Mg4LaCo (P-62m)

The starting structure is that of Mg4LaCu (P-62m), with Cu replaced by Co.

Method
VASP relaxed the atoms and the lattice in PBE, with PBE PAW potentials (Mg, Co, La), a 520 eV cutoff, Gaussian smearing of 0.1 eV and 3×3×6 k-points along the computed cell's own vectors. The spins are collinear and spin–orbit coupling is left out, so no moment has an orbital part. An atom's moment is the part within a sphere round it, so the atoms' moments needn't add up to the cell's. In a test, a search of spin orders like the one below ended with antiparallel spins for three in four known antiferromagnets, and with parallel ones for seven in eight ferromagnets.

Computing times, on virtual CPUs of a shared server
Method | k-points | Work | Runs | Total CPU time
PBE (VASP) | 3×3×6 | 1 cell of 18 atoms, relaxed | 4 | 1.9 h
A total includes any relaxation, mostly from another method's geometry, and further runs for band edges, spin states, other properties or references, whose cells and meshes can differ.

A machine-learned potential finds that the relaxed structure, once disturbed, distorts and gains about 14 meV per atom or more. The PBE formation energy is against the pure elements, each relaxed by the same method, and has no fitted corrections. In a test on known compounds, such values lay typically 0.05 eV per atom from measured enthalpies, and over 0.18 in one case of ten. It doesn't show whether the crystal is stable against other compounds.

Results
Net spin moment of the 18-atom cell: PBE gives 0.44 μB
Formation energy: PBE gives −0.028 eV/atom
Volume: PBE gives 22.52 Å³ per atom

In PBE the state given has parallel spins, and no gap or one of under 0.1 eV. Its spins started with sizes of 2.5 μB on Co. The crystal was first relaxed from a start with parallel spins, and one other pattern of signs was then tried at that geometry. The first state is the one given. The other had parallel spins, with a net moment of 0.27 μB for this cell, and lay within 1 meV per atom of Co of it, above or below. So small a difference leaves the true order open. The relaxation kept the symmetry of the atoms and their starting spins. Any distortions of under 0.02 Å were then averaged out.

Structure
The crystal is hexagonal (P-62m). Its 18-atom cell in JSON:
{"lattice_angstrom": [[10.2895, 0.0, 0.0], [-5.1448, 8.911, 0.0], [0.0, 0.0, 4.4216]], "species": ["Mg", "Mg", "Mg", "Mg", "Mg", "Mg", "Mg", "Mg", "Mg", "Mg", "Mg", "Mg", "Co", "Co", "Co", "La", "La", "La"], "fractional": [[0.5159, 0.8079, 0.5], [0.2919, 0.4841, 0.5], [0.4841, 0.2919, 0.5], [0.7081, 0.1921, 0.5], [0.8386, 0.8386, 0.5], [0.0, 0.1614, 0.5], [0.1614, 0.0, 0.5], [0.1921, 0.7081, 0.5], [0.0, 0.7516, 0.0], [0.8079, 0.5159, 0.5], [0.2484, 0.2484, 0.0], [0.7516, 0.0, 0.0], [0.0, 0.0, 0.0], [0.6667, 0.3333, 0.0], [0.3333, 0.6667, 0.0], [0.0, 0.4144, 0.0], [0.4144, 0.0, 0.0], [0.5856, 0.5856, 0.0]]}

Spin moments in μB, in the same order of atoms:
PBE: 0.00 0.00 0.00 0.00 0.00 0.00 0.00 0.00 0.00 0.00 0.00 0.00 0.04 0.20 0.20 0.00 0.00 0.00